Relaxed structures: DyCuOSe

Superlattices of DyCuOSe and DyCuOTe were built with (100) interfaces. Each has n planes of Se and then n of Te, and n was varied. Each stands free: its atoms and lattice relaxed, so the two kinds of layer share one in-plane lattice. The two pure crystals are given unstrained, in the same structure.

DyCuOSe (P4/nmm), spin-polarized, relaxed in r2SCAN (VASP):
{"group": "P4/nmm", "origin": 2, "cell": {"a": 3.893, "c": 8.714}, "sites": [["Cu", "2a", 0.25, 0.75, 0], ["Dy", "2c", 0.25, 0.25, 0.628], ["O", "2b", 0.25, 0.75, 0.5], ["Se", "2c", 0.25, 0.25, 0.1794]]}
